Relaxed structures: CaAg2In

Hydrostatic pressure was applied to CaAg2In. The atoms and the lattice relaxed at each pressure.

CaAg2In (Fm-3m), relaxed in rSCAN (VASP):
{"group": "Fm-3m", "cell": {"a": 7.007}, "sites": [["Ag", "8c", 0.25, 0.25, 0.25], ["Ca", "4a", 0, 0, 0], ["In", "4b", 0, 0, 0.5]]}

CaAg2In (Fm-3m), at 1.5 GPa, relaxed in r2SCAN (our DFT code):
{"group": "Fm-3m", "cell": {"a": 6.95}, "sites": [["Ag", "8c", 0.25, 0.25, 0.25], ["Ca", "4a", 0, 0, 0], ["In", "4b", 0, 0, 0.5]]}

CaAg2In (Fm-3m), at 1.5 GPa, relaxed in PBEsol (our DFT code):
{"group": "Fm-3m", "cell": {"a": 6.877}, "sites": [["Ag", "8c", 0.25, 0.25, 0.25], ["Ca", "4a", 0, 0, 0], ["In", "4b", 0, 0, 0.5]]}

CaAg2In (Fm-3m), at 1.5 GPa, relaxed in r2SCAN-L (VASP):
{"group": "Fm-3m", "cell": {"a": 6.985}, "sites": [["Ag", "8c", 0.25, 0.25, 0.25], ["Ca", "4a", 0, 0, 0], ["In", "4b", 0, 0, 0.5]]}

CaAg2In (Fm-3m), at 1.5 GPa, relaxed in rSCAN (VASP):
{"group": "Fm-3m", "cell": {"a": 6.954}, "sites": [["Ag", "8c", 0.25, 0.25, 0.25], ["Ca", "4a", 0, 0, 0], ["In", "4b", 0, 0, 0.5]]}

CaAg2In (Fm-3m), at 1.5 GPa, relaxed in HSE06 (our DFT code):
{"group": "Fm-3m", "cell": {"a": 7.002}, "sites": [["Ag", "8c", 0.25, 0.25, 0.25], ["Ca", "4a", 0, 0, 0], ["In", "4b", 0, 0, 0.5]]}

CaAg2In (Fm-3m), at 1.5 GPa, relaxed in LDA (SIESTA):
{"group": "Fm-3m", "cell": {"a": 6.781}, "sites": [["Ag", "8c", 0.25, 0.25, 0.25], ["Ca", "4a", 0, 0, 0], ["In", "4b", 0, 0, 0.5]]}

CaAg2In (Fm-3m), at 3 GPa, relaxed in r2SCAN (our DFT code):
{"group": "Fm-3m", "cell": {"a": 6.902}, "sites": [["Ag", "8c", 0.25, 0.25, 0.25], ["Ca", "4a", 0, 0, 0], ["In", "4b", 0, 0, 0.5]]}

CaAg2In (Fm-3m), at 3 GPa, relaxed in PBEsol (our DFT code):
{"group": "Fm-3m", "cell": {"a": 6.831}, "sites": [["Ag", "8c", 0.25, 0.25, 0.25], ["Ca", "4a", 0, 0, 0], ["In", "4b", 0, 0, 0.5]]}

CaAg2In (Fm-3m), at 3 GPa, relaxed in r2SCAN-L (VASP):
{"group": "Fm-3m", "cell": {"a": 6.933}, "sites": [["Ag", "8c", 0.25, 0.25, 0.25], ["Ca", "4a", 0, 0, 0], ["In", "4b", 0, 0, 0.5]]}

CaAg2In (Fm-3m), at 3 GPa, relaxed in rSCAN (VASP):
{"group": "Fm-3m", "cell": {"a": 6.907}, "sites": [["Ag", "8c", 0.25, 0.25, 0.25], ["Ca", "4a", 0, 0, 0], ["In", "4b", 0, 0, 0.5]]}

CaAg2In (Fm-3m), at 3 GPa, relaxed in HSE06 (our DFT code):
{"group": "Fm-3m", "cell": {"a": 6.948}, "sites": [["Ag", "8c", 0.25, 0.25, 0.25], ["Ca", "4a", 0, 0, 0], ["In", "4b", 0, 0, 0.5]]}

CaAg2In (Fm-3m), at 3 GPa, relaxed in LDA (SIESTA):
{"group": "Fm-3m", "cell": {"a": 6.745}, "sites": [["Ag", "8c", 0.25, 0.25, 0.25], ["Ca", "4a", 0, 0, 0], ["In", "4b", 0, 0, 0.5]]}

CaAg2In (Fm-3m), at 4.5 GPa, relaxed in r2SCAN (our DFT code):
{"group": "Fm-3m", "cell": {"a": 6.859}, "sites": [["Ag", "8c", 0.25, 0.25, 0.25], ["Ca", "4a", 0, 0, 0], ["In", "4b", 0, 0, 0.5]]}

CaAg2In (Fm-3m), at 4.5 GPa, relaxed in PBEsol (our DFT code):
{"group": "Fm-3m", "cell": {"a": 6.79}, "sites": [["Ag", "8c", 0.25, 0.25, 0.25], ["Ca", "4a", 0, 0, 0], ["In", "4b", 0, 0, 0.5]]}

CaAg2In (Fm-3m), at 4.5 GPa, relaxed in r2SCAN-L (VASP):
{"group": "Fm-3m", "cell": {"a": 6.887}, "sites": [["Ag", "8c", 0.25, 0.25, 0.25], ["Ca", "4a", 0, 0, 0], ["In", "4b", 0, 0, 0.5]]}

CaAg2In (Fm-3m), at 4.5 GPa, relaxed in rSCAN (VASP):
{"group": "Fm-3m", "cell": {"a": 6.863}, "sites": [["Ag", "8c", 0.25, 0.25, 0.25], ["Ca", "4a", 0, 0, 0], ["In", "4b", 0, 0, 0.5]]}

CaAg2In (Fm-3m), at 4.5 GPa, relaxed in HSE06 (our DFT code):
{"group": "Fm-3m", "cell": {"a": 6.9}, "sites": [["Ag", "8c", 0.25, 0.25, 0.25], ["Ca", "4a", 0, 0, 0], ["In", "4b", 0, 0, 0.5]]}

CaAg2In (Fm-3m), at 4.5 GPa, relaxed in LDA (SIESTA):
{"group": "Fm-3m", "cell": {"a": 6.707}, "sites": [["Ag", "8c", 0.25, 0.25, 0.25], ["Ca", "4a", 0, 0, 0], ["In", "4b", 0, 0, 0.5]]}

CaAg2In (Fm-3m), at 6 GPa, relaxed in r2SCAN (our DFT code):
{"group": "Fm-3m", "cell": {"a": 6.819}, "sites": [["Ag", "8c", 0.25, 0.25, 0.25], ["Ca", "4a", 0, 0, 0], ["In", "4b", 0, 0, 0.5]]}

CaAg2In (Fm-3m), at 6 GPa, relaxed in PBEsol (our DFT code):
{"group": "Fm-3m", "cell": {"a": 6.753}, "sites": [["Ag", "8c", 0.25, 0.25, 0.25], ["Ca", "4a", 0, 0, 0], ["In", "4b", 0, 0, 0.5]]}

CaAg2In (Fm-3m), at 6 GPa, relaxed in LDA (GPAW):
{"group": "Fm-3m", "cell": {"a": 6.67}, "sites": [["Ag", "8c", 0.25, 0.25, 0.25], ["Ca", "4a", 0, 0, 0], ["In", "4b", 0, 0, 0.5]]}

CaAg2In (Fm-3m), at 6 GPa, relaxed in r2SCAN-L (VASP):
{"group": "Fm-3m", "cell": {"a": 6.846}, "sites": [["Ag", "8c", 0.25, 0.25, 0.25], ["Ca", "4a", 0, 0, 0], ["In", "4b", 0, 0, 0.5]]}

CaAg2In (Fm-3m), at 6 GPa, relaxed in rSCAN (VASP):
{"group": "Fm-3m", "cell": {"a": 6.825}, "sites": [["Ag", "8c", 0.25, 0.25, 0.25], ["Ca", "4a", 0, 0, 0], ["In", "4b", 0, 0, 0.5]]}

CaAg2In (Fm-3m), at 6 GPa, relaxed in HSE06 (our DFT code):
{"group": "Fm-3m", "cell": {"a": 6.857}, "sites": [["Ag", "8c", 0.25, 0.25, 0.25], ["Ca", "4a", 0, 0, 0], ["In", "4b", 0, 0, 0.5]]}
